Relaxed structures: Nb2WMoSe8

In Nb2WMoSe8, every W atom was replaced by Ti, Sn or Ta. Each began in the structure of Nb2WMoSe8, and the atoms and the lattice relaxed within its symmetry.

Nb2TiMoSe8 (Pmm2), relaxed in rev-vdW-DF2 (VASP):
{"group": "Pmm2", "cell": {"a": 3.408, "b": 12.724, "c": 5.954}, "sites": [["Mo", "1b", 0, 0.5, 0.6669], ["Nb", "1a", 0, 0, 0.3396], ["Nb", "1c", 0.5, 0, 0.8284], ["Se", "2g", 0, 0.1344, 0.6676], ["Se", "2g", 0, 0.3714, 0.3339], ["Se", "2h", 0.5, 0.1313, 0.1657], ["Se", "2h", 0.5, 0.3721, 0.8296], ["Ti", "1d", 0.5, 0.5, 0.1716]]}

Nb2SnMoSe8 (Pmm2), unstable to distortion according to a learned potential, relaxed in rev-vdW-DF2 (VASP):
{"group": "Pmm2", "cell": {"a": 3.457, "b": 12.589, "c": 6.263}, "sites": [["Mo", "1b", 0, 0.5, 0.6667], ["Nb", "1a", 0, 0, 0.328], ["Nb", "1c", 0.5, 0, 0.841], ["Se", "2g", 0, 0.1291, 0.664], ["Se", "2g", 0, 0.3646, 0.3686], ["Se", "2h", 0.5, 0.1329, 0.1653], ["Se", "2h", 0.5, 0.3668, 0.8068], ["Sn", "1d", 0.5, 0.5, 0.155]]}
